Tetragonal Pb2MnFeO6 from first principles

Pb2MnFeO6 was modelled from Sr2MnFeO6 (P4/mmm; itself made from SrFeO3 by substitution) by replacing Sr by Pb.

Method
We optimised the atoms and lattice with plane-wave PBEsol in VASP, keeping the symmetry. We then ran r2SCAN (VASP) on the result. For comparison we relaxed it with the machine-learned potential PET-OMat-S.

Computing times, on virtual CPUs of a shared server
Method | k-points | One run
PBEsol (VASP) | 8×8×4 | 2.4 min on 4 CPUs
r2SCAN (VASP) | 8×8×4 | 4.4 min on 8 CPUs
PET-OMat-S | n/a | under 1 s on 1 CPU
One run is the wall time to compute the 10-atom cell from scratch, at fixed geometry with those k-points, plus any analysis of its bands, orbitals and charges, which differs between methods.

A machine-learned potential finds that this structure, once disturbed, distorts and gains at least 62 meV per atom. The density of states is a broadened average over interpolated bands, and can be 20% or more from the value at the Fermi level itself. PBEsol often misses the gap of magnetic compounds like this one. The formation energy's elemental references include antiferromagnetic fcc Mn. Bulk Pb2MnFeO6 was computed with parallel spins. At its relaxed geometry under PBEsol, one antiparallel start ends about 40 meV per magnetic atom higher, and no other order was tried.

Structure
The crystal is tetragonal (P4/mmm). Its primitive cell in POSCAR format:
Pb2MnFeO6
1.0
2.6996 0 2.6996
2.6996 0 -2.6996
0 7.6578 0
O Mn Fe Pb
6 1 1 2
Direct
0.5 0.5 0.7507
0 0.5 0
0.5 0 0
0.5 0.5 0.2493
0 0.5 0.5
0.5 0 0.5
0.5 0.5 0
0.5 0.5 0.5
0 0 0.7498
0 0 0.2502

Properties
Property | Method and value
Formation energy (eV/atom) | PBEsol gives −1.338
Spin moment per atom (μB) | PBEsol gives 0.63, r2SCAN gives 0.70
Volume per atom (Å³) | PBEsol gives 11.16, PET-OMat-S gives 12.05
Bulk modulus (GPa) | PET-OMat-S gives 130
Density of states at E_F (states/eV per atom) | PBEsol gives 0.40, r2SCAN gives 0.25

It has no band gap in PBEsol, and the states at the Fermi level are mainly O p, Fe d and Mn d.

Stability
At 0 K, PET-OMat-S finds it unstable, with imaginary vibration at the zone centre (down to 75i cm⁻¹).